Relaxed structures: Li2TiWO6

In Li2TiWO6, every Ti atom was replaced by Ge or Pb. Each began in the structure of Li2TiWO6, and the atoms and the lattice relaxed within its symmetry.

Li2PbWO6 (P4/m), held on the lattice of Li2TiWO6, relaxed in PBEsol:
{"group": "P4/m", "cell": {"a": 5.25, "c": 3.813}, "sites": [["Li", "2f", 0, 0.5, 0.5], ["O", "1b", 0, 0, 0.5], ["O", "1d", 0.5, 0.5, 0.5], ["O", "4j", 0.1741, 0.3611, 0], ["Pb", "1a", 0, 0, 0], ["W", "1c", 0.5, 0.5, 0]]}
